Relaxed structures: Cs2Rb2Cl3Br

Biaxial strain was applied to Cs2Rb2Cl3Br in the (100) plane. Positive strain is tensile. Indices refer to the conventional cell of the ordered crystal (P4mm). On the tetragonal axes of the simpler crystal in which Cl and Br aren't told apart, (100) is of the type {110}. The atoms and the rest of the lattice relaxed, so that the only stress is the imposed one.

Cs2Rb2Cl3Br (P4mm), -0.8% biaxial strain in the (100) plane, relaxed in PBE:
{"group": "Pmm2", "cell": {"a": 5.827, "b": 5.914, "c": 8.262}, "sites": [["Br", "1a", 0, 0, 0.7373], ["Cl", "1a", 0, 0, 0.2574], ["Cl", "1d", 0.5, 0.5, 0.2619], ["Cl", "1d", 0.5, 0.5, 0.7434], ["Cs", "1b", 0, 0.5, 0.0045], ["Cs", "1c", 0.5, 0, 0.0046], ["Rb", "1b", 0, 0.5, 0.4964], ["Rb", "1c", 0.5, 0, 0.4945]]}

Cs2Rb2Cl3Br (P4mm), +0.8% biaxial strain in the (100) plane, relaxed in PBE:
{"group": "Pmm2", "cell": {"a": 5.834, "b": 5.921, "c": 8.395}, "sites": [["Br", "1a", 0, 0, 0.2629], ["Cl", "1a", 0, 0, 0.7429], ["Cl", "1d", 0.5, 0.5, 0.256], ["Cl", "1d", 0.5, 0.5, 0.7378], ["Cs", "1b", 0, 0.5, 0.9955], ["Cs", "1c", 0.5, 0, 0.9956], ["Rb", "1b", 0, 0.5, 0.5036], ["Rb", "1c", 0.5, 0, 0.5057]]}

Cs2Rb2Cl3Br (P4mm), +1.6% biaxial strain in the (100) plane, relaxed in PBE:
{"group": "Pmm2", "cell": {"a": 5.795, "b": 5.968, "c": 8.462}, "sites": [["Br", "1a", 0, 0, 0.2632], ["Cl", "1a", 0, 0, 0.7433], ["Cl", "1d", 0.5, 0.5, 0.2555], ["Cl", "1d", 0.5, 0.5, 0.7375], ["Cs", "1b", 0, 0.5, 0.9956], ["Cs", "1c", 0.5, 0, 0.9957], ["Rb", "1b", 0, 0.5, 0.5025], ["Rb", "1c", 0.5, 0, 0.5068]]}

Cs2Rb2Cl3Br (P4mm), +1.6% biaxial strain in the (100) plane, other dimensions held, relaxed in PBE:
{"group": "Pmm2", "cell": {"a": 5.874, "b": 5.968, "c": 8.462}, "sites": [["Br", "1a", 0, 0, 0.2633], ["Cl", "1a", 0, 0, 0.7439], ["Cl", "1d", 0.5, 0.5, 0.2547], ["Cl", "1d", 0.5, 0.5, 0.7374], ["Cs", "1b", 0, 0.5, 0.9956], ["Cs", "1c", 0.5, 0, 0.9959], ["Rb", "1b", 0, 0.5, 0.5032], ["Rb", "1c", 0.5, 0, 0.5059]]}
